Relaxed structures: YZrCo2Al

Superlattices of YZrCo2Al and YZrNi2Al were built with (001) interfaces. Each has n planes of Co and then n of Ni, and n was varied. Indices refer to the conventional cell of the ordered crystal (Imm2). Each stands free: its atoms and lattice relaxed, so the two kinds of layer share one in-plane lattice. The two pure crystals are given unstrained, in the same structure.

YZrCo2Al (Imm2), relaxed in PBEsol (Quantum ESPRESSO):
{"group": "Imm2", "cell": {"a": 4.014, "b": 5.276, "c": 7.804}, "sites": [["Al", "2b", 0, 0.5, 0.7988], ["Co", "4d", 0, 0.2769, 0.2916], ["Y", "2a", 0, 0, 0.0007], ["Zr", "2a", 0, 0, 0.5899]]}

YZrCoNiAl (Pmm2), 1 + 1 superlattice, relaxed in PBEsol (Quantum ESPRESSO):
{"group": "Pmm2", "cell": {"a": 4.072, "b": 5.247, "c": 7.821}, "sites": [["Al", "1b", 0, 0.5, 0.7961], ["Al", "1c", 0.5, 0, 0.3002], ["Co", "2h", 0.5, 0.2241, 0.7917], ["Ni", "2g", 0, 0.2684, 0.2938], ["Y", "1a", 0, 0, 0.0001], ["Y", "1d", 0.5, 0.5, 0.4991], ["Zr", "1a", 0, 0, 0.5983], ["Zr", "1d", 0.5, 0.5, 0.0803]]}

YZrCoNiAl (Pmm2), 2 + 2 superlattice, relaxed in r2SCAN (VASP):
{"group": "Pmm2", "cell": {"a": 4.069, "b": 5.304, "c": 15.887}, "sites": [["Al", "1b", 0, 0.5, 0.3986], ["Al", "1b", 0, 0.5, 0.8991], ["Al", "1c", 0.5, 0, 0.1496], ["Al", "1c", 0.5, 0, 0.6498], ["Co", "2g", 0, 0.2772, 0.6461], ["Co", "2h", 0.5, 0.2236, 0.8953], ["Ni", "2g", 0, 0.2689, 0.1449], ["Ni", "2h", 0.5, 0.2327, 0.3968], ["Y", "1a", 0, 0, 0.5017], ["Y", "1a", 0, 0, 0.9983], ["Y", "1d", 0.5, 0.5, 0.2475], ["Y", "1d", 0.5, 0.5, 0.7524], ["Zr", "1a", 0, 0, 0.2965], ["Zr", "1a", 0, 0, 0.795], ["Zr", "1d", 0.5, 0.5, 0.039], ["Zr", "1d", 0.5, 0.5, 0.5517]]}

YZrCoNiAl (Pmm2), 2 + 2 superlattice, relaxed in PBEsol (Quantum ESPRESSO):
{"group": "Pmm2", "cell": {"a": 4.038, "b": 5.254, "c": 15.758}, "sites": [["Al", "1b", 0, 0.5, 0.3986], ["Al", "1b", 0, 0.5, 0.8992], ["Al", "1c", 0.5, 0, 0.1496], ["Al", "1c", 0.5, 0, 0.6496], ["Co", "2g", 0, 0.2768, 0.6464], ["Co", "2h", 0.5, 0.2233, 0.8952], ["Ni", "2g", 0, 0.2688, 0.1447], ["Ni", "2h", 0.5, 0.2326, 0.397], ["Y", "1a", 0, 0, 0.5018], ["Y", "1a", 0, 0, 0.9978], ["Y", "1d", 0.5, 0.5, 0.2478], ["Y", "1d", 0.5, 0.5, 0.7521], ["Zr", "1a", 0, 0, 0.2963], ["Zr", "1a", 0, 0, 0.7947], ["Zr", "1d", 0.5, 0.5, 0.0398], ["Zr", "1d", 0.5, 0.5, 0.5512]]}

YZrNi2Al (Imm2), relaxed in PBEsol (Quantum ESPRESSO):
{"group": "Imm2", "cell": {"a": 4.029, "b": 5.255, "c": 7.984}, "sites": [["Al", "2b", 0, 0.5, 0.7993], ["Ni", "4d", 0, 0.269, 0.2909], ["Y", "2a", 0, 0, 0.9976], ["Zr", "2a", 0, 0, 0.5938]]}
